Relaxed structures: CeC3O6H3

One point defect at a time was put into CeC3O6H3: H vacancy; C vacancy; H interstitial. The perfect cell has 26 atoms. Its lattice was held, and the atoms relaxed.

CeC3O6H3 (R3m), spin-polarized, relaxed in PBEsol:
{"group": "R3m", "cell": {"a": 10.644, "c": 4.066}, "sites": [["C", "9b", 0.027, 0.5135, 0.1324], ["Ce", "3a", 0, 0, 0.0101], ["H", "9b", 0.1717, 0.3434, 0.2053], ["O", "9b", 0.085, 0.17, 0.5146], ["O", "9b", 0.1998, 0.3995, 0.691]]}

CeC3O6H3 (R3m), spin-polarized, relaxed in r2SCAN:
{"group": "R3m", "cell": {"a": 10.67, "c": 4.132}, "sites": [["C", "9b", 0.0275, 0.5137, 0.1316], ["Ce", "3a", 0, 0, 0.015], ["H", "9b", 0.1717, 0.3434, 0.2127], ["O", "9b", 0.0851, 0.1703, 0.5102], ["O", "9b", 0.1989, 0.3978, 0.6871]]}

A neutral H vacancy in CeC3O6H3 (R3m), 26-atom cell, spin-polarized, relaxed in PBEsol:
25
Lattice="5.3218 -3.0726 2.7108 -5.3218 -3.0726 2.7108 0 -6.1451 -2.7108" pbc="T T T"
Ce -0.017 -6.135 -2.649
C 2.457 -7.564 -0.835
C -2.457 -7.517 -0.803
C -0.04 -3.332 -0.803
O -1.334 -6.954 -0.601
O 1.369 -6.935 -0.629
O 0.033 -4.586 -0.601
O -3.191 -7.987 0.103
O 3.206 -7.996 0.07
O -0.001 -2.461 0.103
C 0.003 -9.478 0.537
C -2.898 -4.472 0.547
C 2.888 -4.482 0.537
Ce 0.049 -6.174 1.395
O -2.076 -4.947 1.351
O -0.016 -8.622 1.455
O 2.137 -4.893 1.455
H -2.724 -7.74 2.189
H 0.019 -2.989 2.189
O -1.344 -6.925 3.444
O 0.004 -4.591 3.444
O 1.356 -6.928 3.517
H -2.576 -4.658 3.522
H -0.125 -9.145 3.56
H 2.535 -4.537 3.56

A neutral C vacancy in CeC3O6H3 (R3m), 26-atom cell, spin-polarized, relaxed in PBEsol:
25
Lattice="5.3218 -3.0726 2.7108 -5.3218 -3.0726 2.7108 0 -6.1451 -2.7108" pbc="T T T"
Ce -0.055 -6.113 -2.636
C -2.564 -7.574 -0.862
C -0.044 -3.21 -0.862
O -1.476 -6.965 -0.649
O -0.028 -4.457 -0.649
O 1.067 -6.761 -0.488
H 2.68 -7.693 -0.338
O 3.503 -8.168 -0.027
O -3.311 -8.014 0.053
O -0.037 -2.343 0.053
C 0.024 -9.523 0.458
C -2.812 -4.521 0.452
C 2.937 -4.477 0.458
Ce 0.137 -6.224 1.171
O -2.052 -4.961 1.348
O -0.006 -8.658 1.38
O 2.173 -4.884 1.38
H 2.8 -7.762 2.097
H -2.698 -7.727 2.116
H 0.021 -3.018 2.116
O -1.276 -6.968 3.357
O 1.418 -6.964 3.357
O 0.075 -4.629 3.357
H -0.062 -9.021 3.5
H 2.46 -4.654 3.5

A neutral C vacancy in CeC3O6H3 (R3m), 26-atom cell, spin-polarized, relaxed in r2SCAN:
25
Lattice="5.3348 -3.08 2.755 -5.3348 -3.08 2.755 0 -6.1601 -2.755" pbc="T T T"
C -2.573 -7.601 -0.881
C -0.039 -3.212 -0.881
O -1.493 -6.989 -0.675
O -0.029 -4.453 -0.675
O 1.055 -6.769 -0.48
H 2.732 -7.738 -0.387
Ce 5.287 -9.213 0.045
O 3.522 -8.194 -0.029
O -3.319 -8.034 0.037
O -0.036 -2.348 0.037
C 0.018 -9.549 0.471
C -2.827 -4.528 0.47
C 2.944 -4.481 0.471
Ce 0.143 -6.243 1.165
O -0.006 -8.689 1.392
O -2.069 -4.965 1.364
O 2.187 -4.89 1.392
H 2.795 -7.774 2.173
H -2.705 -7.732 2.187
H 0.009 -3.031 2.187
O -1.285 -6.983 3.406
O 1.42 -6.98 3.414
O 0.07 -4.636 3.406
H -0.048 -9.034 3.586
H 2.465 -4.681 3.586

A neutral H interstitial in CeC3O6H3 (R3m), 26-atom cell, spin-polarized, relaxed in PBEsol:
27
Lattice="5.3218 -3.0726 2.7108 -5.3218 -3.0726 2.7108 0 -6.1451 -2.7108" pbc="T T T"
C -2.606 -7.302 -0.872
C 2.495 -7.565 -0.82
C 0.066 -3.272 -0.819
O 1.391 -6.97 -0.599
O 0.003 -4.526 -0.611
O -1.346 -6.921 -0.394
Ce -5.217 -9.17 0.025
O -3.343 -8.132 -0.028
O 3.281 -7.964 0.077
O 0.019 -2.4 0.085
C -0.136 -9.484 0.509
C 2.84 -4.513 0.476
C -2.878 -4.378 0.497
Ce -0.114 -6.191 1.287
O -0.03 -8.652 1.45
O -2.188 -4.874 1.424
O 2.07 -4.945 1.366
H 2.127 -9.453 1.653
H -2.75 -7.762 2.117
H 2.843 -7.475 2.17
H -0.292 -2.958 2.189
O -1.397 -6.947 3.402
O 1.295 -6.925 3.37
O -0.063 -4.6 3.375
H 0.157 -9.091 3.544
H -2.556 -4.658 3.536
H 2.845 -4.741 3.567
